MoPd5 (R32)

MoPd5 was built from NbPd5 (R32) by replacing Nb by Mo.

We optimised the atoms and lattice with plane-wave r2SCAN in our DFT code, keeping the symmetry. For comparison we relaxed it with PBEsol (our DFT code).

Computing times, on virtual CPUs of a shared AMD EPYC server
Method | k-points | One run
r2SCAN (our DFT code) | 9×9×9 | 74 s on 1 CPU
PBEsol (our DFT code) | 9×9×9 | 47 s on 1 CPU
SCAN (VASP) | 9×9×9 | not given
HSE06 (our DFT code) | 7×7×7 | 78 s on 4 CPUs
One run is the wall time to compute the 6-atom cell from scratch, at fixed geometry with those k-points, plus any analysis of its bands, orbitals and charges, which differs between methods.

The plasma energy is the unscreened one, from the bands' slopes on the Fermi surface, which was sampled on a fine grid of its own, and not on the k-mesh. It is not the plasmon's energy, which is shifted by transitions between bands. Among metals that have been measured, Drude fits to optical data mostly come within 10% of such values for simple and noble metals. They are up to about 40% lower for transition metals and their compounds, and lower still for strongly correlated ones. The mean over directions is a root mean square. The resistivity is only the part that phonons cause in a perfect, ordered crystal, by the Boltzmann equation with harmonic phonons and no thermal expansion. In tests, half of 74 compounds measured 1.1 to 2 times r2SCAN's value, or 1.2 to 2.1 times PBEsol's, in part from their defects. A quarter measured more, carbides often several times as much, and a few about a third less than was computed. The mean over directions is the inverse of the mean conductivity, and is near a polycrystal's value.

Formation energy (eV/atom): r2SCAN gives −0.044, PBEsol gives −0.077
Volume per atom (Å³): r2SCAN gives 14.81, PBEsol gives 14.51
Resistivity from phonons at 300 K (mean over directions), in μΩ cm: r2SCAN gives 35.9, PBEsol gives 33.1
Drude plasma energy (mean over directions), in eV: r2SCAN gives 2.58, PBEsol gives 2.72

It has no band gap in r2SCAN, and the states at the Fermi level are mainly Pd d and Mo d. It has none in HSE06 either.

At 0 K, r2SCAN finds no imaginary vibration in a supercell of 162 atoms.

The crystal is trigonal (R32). Its primitive cell in fractional coordinates:
a, b, c = 5.265, 5.265, 5.265 Å; α, β, γ = 54.07°, 54.07°, 54.07°
Mo 0 0 0
Pd 0.3333 0.3333 0.3333
Pd 0.6667 0.6667 0.6667
Pd 0.1677 0.8323 0.5
Pd 0.5 0.1677 0.8323
Pd 0.8323 0.5 0.1677